Computed properties of Zr4CrCN4 (Imm2)

The starting structure is that of ZrN (Fm-3m), with 1/5 of the Zr replaced by Cr and 1/5 of the N replaced by C in one ordered arrangement.

Method
PBEsol: plane-wave DFT (VASP), gave the structure
MACE-MPA-0: machine-learned potential, relaxed for itself

Computing times, on virtual CPUs of a shared Intel Xeon server
Method | k-points | One run
PBEsol (VASP) | 9×9×9 | not given
r2SCAN (VASP) | 9×9×9 | not given
HSE06 (VASP) | 5×5×5 | not given
MACE-MPA-0 | n/a | under 1 s on 1 CPU
PBEsol+DMFT (w2dynamics) | 12×12×12 | 9.1 min on 8 CPUs
One run is the wall time to compute the 10-atom cell from scratch, at fixed geometry with those k-points, plus any analysis of its bands, orbitals and charges, which differs between methods. DMFT's k-points and times are for primitive cells, which can have fewer atoms, and one run covers its bands and all the iterations of its loop.

The formation energy's elemental references include diamond-cubic C. The density of states is a broadened average over interpolated bands, and can be 20% or more from the value at the Fermi level itself. The spins were started parallel, and another order may lie lower.

Structure
The crystal is orthorhombic, Imm2 (No. 44), with a = 3.184 Å, b = 4.538 Å, c = 15.788 Å. Its sites are C 2a (0, 0, 0.7908); N 2a (0, 0, 0.0014), 2a (0, 0, 0.6030), 2a (0, 0, 0.1990), 2a (0, 0, 0.4004); Cr 2b (0, 1/2, 0.2065); Zr 2b (0, 1/2, 0.0022), 2b (1/2, 0, 0.1039), 2b (1/2, 0, 0.2960), 2b (0, 1/2, 0.3967).

Properties
Property | Method and value
Formation energy (eV/atom) | PBEsol gives −1.476, MACE-MPA-0 gives −1.317
Spin moment per atom (μB) | PBEsol gives 0.21
Volume per atom (Å³) | PBEsol gives 11.41, MACE-MPA-0 gives 11.72
Bulk modulus (GPa) | MACE-MPA-0 gives 229
Density of states at E_F (states/eV per atom) | PBEsol gives 0.32

It has no band gap in PBEsol, and the states at the Fermi level are mainly Zr d and Cr d. Dynamical mean-field theory (PBEsol+DMFT in w2dynamics; U = 5.7 eV and J = 0.7 eV on Cr d; a static U of 6 eV on N p) describes the paramagnet at 600 K. Such results depend on U and J, and some true Mott insulators stay metals. The paramagnet is a bad metal, in which d electrons of Cr scatter too strongly to form quasiparticles, so it has no mass enhancement. It has unscreened d moments of up to 2.2 μB.

Stability
At 0 K, MACE-MPA-0 finds no imaginary vibration in a supercell of 80 atoms.